Orthorhombic ScAlTe3 from first principles

This crystal was modelled from ScInTe3 (Cmc21) by replacing In by Al.

r2SCAN+D3(BJ): meta-GGA DFT (VASP), gave the structure
G0W0@HSE06: many-body GW (VASP), at the r2SCAN+D3(BJ) geometry
rev-vdW-DF2: plane-wave DFT (VASP), relaxed for itself

Computing times, on virtual CPUs of a shared AMD EPYC server
Method | k-points | One run
r2SCAN+D3(BJ) (VASP) | 7×4×7 | 4.5 min on 4 CPUs
rev-vdW-DF2 (VASP) | 7×4×7 | 2.4 min on 4 CPUs
r2SCAN+rVV10 (VASP) | 7×4×7 | 7.3 min on 2 CPUs
TASK (VASP) | 7×4×7 | 4.4 min on 2 CPUs
HSE06+D3(BJ) (VASP) | 4×2×4 | 8.4 min on 16 CPUs
G0W0@HSE06 (VASP) | 3×2×3 | 50 min on 16 CPUs
evGW0@r2SCAN (VASP) | 3×2×3 | 32 min on 16 CPUs
One run is the wall time to compute the 10-atom cell from scratch, at fixed geometry with those k-points, plus any analysis of its bands, orbitals and charges, which differs between methods.

The G0W0@HSE06 gap is rough, as its basis and k-mesh aren't fully converged. Spin-orbit coupling is left out of the properties listed below, though the crystal holds Te.

The crystal is orthorhombic (Cmc21). Its primitive cell in POSCAR format:
ScAlTe3
1.0
-4.1446 0 0
0 -6.8881 0
-2.0723 0 10.9721
Sc Al Te
2 2 6
Direct
0.1661 0.5029 0.6679
0.8339 0.0029 0.3321
0.3818 0.5906 0.2364
0.6182 0.0906 0.7636
0.0601 0.2392 0.8798
0.9399 0.7392 0.1202
0.2743 0.7622 0.4513
0.7257 0.2622 0.5487
0.3941 0.2186 0.2119
0.6059 0.7186 0.7881

Property | Method and value
Band gap (eV) | r2SCAN+D3(BJ) gives 0.97, G0W0@HSE06 gives 1.87, rev-vdW-DF2 gives 0.59
Formation energy (eV/atom) | r2SCAN+D3(BJ) gives −0.986, rev-vdW-DF2 gives −0.833
Volume per atom (Å³) | r2SCAN+D3(BJ) gives 31.32, rev-vdW-DF2 gives 31.18
Harmonic-mean electron mass (m_e) | r2SCAN+D3(BJ) gives 0.591, rev-vdW-DF2 gives 0.539

In r2SCAN+D3(BJ) the gap is direct; the valence edge is mainly Te p; the conduction edge is mainly Sc d. The self-consistent evGW0@r2SCAN in the program VASP gives a band gap of 2.03 eV. TASK in the program VASP disagrees on the harmonic-mean electron mass, giving 0.872 m_e.